Relaxed structures: InAl2AsSb2

In InAl2AsSb2, every Sb atom was replaced by P or Bi. Each began in the structure of InAl2AsSb2, and the atoms and the lattice relaxed within its symmetry.

InAl2AsBi2 (Cm), held on the lattice of InAl2AsSb2, relaxed in PBEsol:
{"group": "Cm", "cell": {"a": 14.316, "b": 4.32, "c": 6.102, "beta": 114.94}, "sites": [["Al", "2a", 0.015, 0, 0.9992], ["Al", "2a", 0.1641, 0.5, 0.6951], ["As", "2a", 0.1592, 0, 0.8909], ["Bi", "2a", 0.0086, 0.5, 0.2516], ["Bi", "2a", 0.3328, 0.5, 0.6094], ["In", "2a", 0.3204, 0, 0.3038]]}
